Relaxed structures: Ga4Al4Se7S

One point defect at a time was put into Ga4Al4Se7S: Al vacancy (site 2 of 4); Se-on-Ga antisite (site 1 of 4); Ga vacancy (site 4 of 4). The perfect cell has 48 atoms. Its lattice was held, and the atoms relaxed.

A neutral Al vacancy (site 2 of 4) in Ga4Al4Se7S (P3m1), 48-atom cell, spin-polarized, relaxed in r2SCAN+D3(BJ):
{"group": "P31m", "cell": {"a": 6.454, "c": 32.374}, "sites": [["Al", "1a", 0, 0, 0.0022], ["Al", "1a", 0, 0, 0.4599], ["Al", "2b", "1/3", "2/3", 0.0417], ["Al", "2b", "1/3", "2/3", 0.4599], ["Al", "2b", "1/3", "2/3", 0.9626], ["Al", "3c", 0, 0.6657, 0.7206], ["Ga", "1a", 0, 0, 0.5369], ["Ga", "2b", "1/3", "2/3", 0.5369], ["Ga", "3c", 0, 0.3335, 0.2002], ["Ga", "3c", 0, 0.3341, 0.2757], ["Ga", "3c", 0, 0.6661, 0.7976], ["S", "1a", 0, 0, 0.1696], ["S", "2b", "1/3", "2/3", 0.1691], ["Se", "1a", 0, 0, 0.3117], ["Se", "1a", 0, 0, 0.6856], ["Se", "1a", 0, 0, 0.8337], ["Se", "2b", "1/3", "2/3", 0.3121], ["Se", "2b", "1/3", "2/3", 0.6851], ["Se", "2b", "1/3", "2/3", 0.8343], ["Se", "3c", 0, 0.2937, 0.9418], ["Se", "3c", 0, 0.2946, 0.0629], ["Se", "3c", 0, 0.6667, 0.4245], ["Se", "3c", 0, 0.6667, 0.5735]]}

A neutral Al vacancy (site 2 of 4) in Ga4Al4Se7S (P3m1), 48-atom cell, spin-polarized, relaxed in rVV10:
{"group": "P31m", "cell": {"a": 6.588, "c": 32.268}, "sites": [["Al", "1a", 0, 0, 0.002], ["Al", "1a", 0, 0, 0.459], ["Al", "2b", "1/3", "2/3", 0.0421], ["Al", "2b", "1/3", "2/3", 0.459], ["Al", "2b", "1/3", "2/3", 0.9617], ["Al", "3c", 0, 0.6658, 0.7193], ["Ga", "1a", 0, 0, 0.5372], ["Ga", "2b", "1/3", "2/3", 0.5372], ["Ga", "3c", 0, 0.3335, 0.2001], ["Ga", "3c", 0, 0.3341, 0.2774], ["Ga", "3c", 0, 0.6663, 0.7976], ["S", "1a", 0, 0, 0.1688], ["S", "2b", "1/3", "2/3", 0.1683], ["Se", "1a", 0, 0, 0.3146], ["Se", "1a", 0, 0, 0.6837], ["Se", "1a", 0, 0, 0.8348], ["Se", "2b", "1/3", "2/3", 0.315], ["Se", "2b", "1/3", "2/3", 0.6832], ["Se", "2b", "1/3", "2/3", 0.8354], ["Se", "3c", 0, 0.295, 0.9399], ["Se", "3c", 0, 0.2958, 0.0643], ["Se", "3c", 0, 0.6667, 0.423], ["Se", "3c", 0, 0.6667, 0.5749]]}

A neutral Se-on-Ga antisite (site 1 of 4) in Ga4Al4Se7S (P3m1), 48-atom cell, spin-polarized, relaxed in r2SCAN+D3(BJ):
48
Lattice="5.5894 3.227 0 0 -6.454 0 0 0 -32.374" pbc="T T T"
Al 1.829 -3.02 -31.199
Al 5.562 -3.043 -31.213
Al 3.713 0.202 -31.192
Se 1.829 -5.181 -30.079
Se 3.707 -1.959 -30.068
Se 5.566 1.28 -30.029
Se 3.454 0.203 -26.967
Se 2.085 -3.038 -26.884
Se 0.001 -0.009 -26.339
Ga 3.544 -4.389 -25.505
Ga 2.079 -1.111 -25.496
Se 5.56 -1.255 -25.067
Al 1.953 -1.328 -23.02
Al 3.712 1.88 -23.026
Al 0.042 -4.676 -22.717
Se 1.921 -3.468 -21.803
Se 0.034 -0.403 -21.794
Se 3.751 -0.245 -21.788
Se 0.009 -4.403 -18.484
Se 1.872 -1.174 -18.48
Se 3.735 2.053 -18.48
Ga 1.871 -3.325 -17.302
Ga 0.008 -0.098 -17.302
Ga 3.735 -0.098 -17.303
Al 1.869 -3.312 -14.821
Al 0.007 -0.084 -14.821
Al 3.735 -0.085 -14.822
Se 0.007 -4.386 -13.683
Se 1.871 -1.159 -13.686
Se 3.733 2.067 -13.686
Se 1.847 -3.18 -10.379
Se 5.573 -3.181 -10.379
Se 3.71 0.047 -10.378
Ga 1.847 -5.33 -9.21
Ga 3.71 -2.103 -9.209
Ga 5.573 1.124 -9.209
Ga 1.846 -5.32 -6.777
Ga 3.709 -2.093 -6.776
Ga 5.572 1.134 -6.776
S 1.846 -3.168 -5.784
S 5.572 -3.167 -5.785
S 3.708 0.059 -5.785
Se 5.565 1.252 -2.569
Se 1.842 -5.196 -2.533
Se 3.701 -1.967 -2.542
Al 5.563 -3.059 -1.405
Al 1.831 -3.036 -1.395
Al 3.714 0.186 -1.391

A neutral Ga vacancy (site 4 of 4) in Ga4Al4Se7S (P3m1), 48-atom cell, relaxed in r2SCAN+D3(BJ):
47
Lattice="5.5894 3.227 0 0 -6.454 0 0 0 -32.374" pbc="T T T"
Al 1.87 -3.255 -31.117
Al 0.007 -0.028 -31.117
Al 3.734 -0.028 -31.117
Se 0.007 -2.179 -29.966
Se 3.733 -2.179 -29.967
Se 1.87 1.048 -29.966
Se 1.771 -3.314 -26.499
Se 3.633 -0.085 -26.501
Se 5.494 3.14 -26.507
Ga 1.767 -1.16 -25.323
Ga 5.495 -1.166 -25.323
Ga 3.635 2.065 -25.317
Al 1.757 -1.161 -22.834
Al 5.485 -1.168 -22.834
Al 3.626 2.063 -22.826
Se 1.755 -3.313 -21.696
Se 3.623 -0.093 -21.693
Se 5.487 3.139 -21.683
Se 3.348 -4.495 -18.422
Se 5.268 -1.331 -18.12
Se 1.461 -1.186 -18.12
Al 5.067 -3.502 -17.085
Ga 1.59 -3.409 -17.049
Ga 3.411 -0.105 -17.046
Se 4.454 -3.851 -14.716
Al 2.143 -2.939 -14.63
Al 4.085 0.148 -14.628
Se 0.37 -4.105 -13.638
Se 2.191 -0.806 -13.631
Se 0.1 -6.351 -10.485
Se 1.97 -3.121 -10.465
Se 3.832 0.109 -10.464
Ga 1.958 -5.277 -9.311
Ga 0.104 -2.039 -9.308
Ga 3.835 -2.049 -9.309
Ga 1.956 -5.281 -6.869
Ga 3.826 -2.051 -6.867
Ga 0.099 -2.05 -6.867
S 0.095 -6.355 -5.858
S 1.961 -3.129 -5.866
S 3.822 0.101 -5.866
Se 0.013 -2.172 -2.473
Se 3.74 -2.172 -2.473
Se 1.877 1.055 -2.473
Al 1.876 -3.248 -1.322
Al 0.013 -0.021 -1.322
Al 3.739 -0.021 -1.322

A neutral Ga vacancy (site 4 of 4) in Ga4Al4Se7S (P3m1), 48-atom cell, relaxed in rVV10:
47
Lattice="5.705 3.2938 0 0 -6.5875 0 0 0 -32.2683" pbc="T T T"
Al 1.907 -3.329 -30.994
Al 0.005 -0.036 -30.994
Al 3.809 -0.036 -30.994
Se 0.005 -2.232 -29.828
Se 3.808 -2.232 -29.828
Se 1.907 1.062 -29.828
Se 1.814 -3.38 -26.483
Se 3.714 -0.084 -26.485
Se 5.614 3.207 -26.491
Ga 1.809 -1.181 -25.276
Ga 5.614 -1.188 -25.277
Ga 3.715 2.11 -25.269
Al 1.799 -1.183 -22.754
Al 5.604 -1.19 -22.755
Al 3.706 2.108 -22.745
Se 1.796 -3.378 -21.603
Se 3.704 -0.094 -21.599
Se 5.606 3.207 -21.589
Se 3.418 -4.583 -18.417
Se 5.372 -1.363 -18.124
Se 1.481 -1.207 -18.123
Al 5.174 -3.569 -17.083
Ga 1.614 -3.475 -17.001
Ga 3.477 -0.11 -17
Se 4.55 -3.922 -14.641
Al 2.19 -3.002 -14.55
Al 4.164 0.163 -14.55
Se 0.37 -4.19 -13.557
Se 2.228 -0.819 -13.551
Se 0.101 -6.48 -10.499
Se 2.01 -3.184 -10.473
Se 3.911 0.113 -10.471
Ga 1.997 -5.385 -9.29
Ga 0.104 -2.077 -9.288
Ga 3.915 -2.092 -9.289
Ga 1.994 -5.389 -6.8
Ga 0.101 -2.09 -6.798
Ga 3.905 -2.091 -6.798
S 0.096 -6.485 -5.765
S 2.001 -3.192 -5.775
S 3.901 0.106 -5.775
Se 0.013 -2.224 -2.484
Se 3.816 -2.224 -2.484
Se 1.915 1.07 -2.484
Al 1.914 -3.322 -1.319
Al 0.013 -0.029 -1.319
Al 3.816 -0.029 -1.319
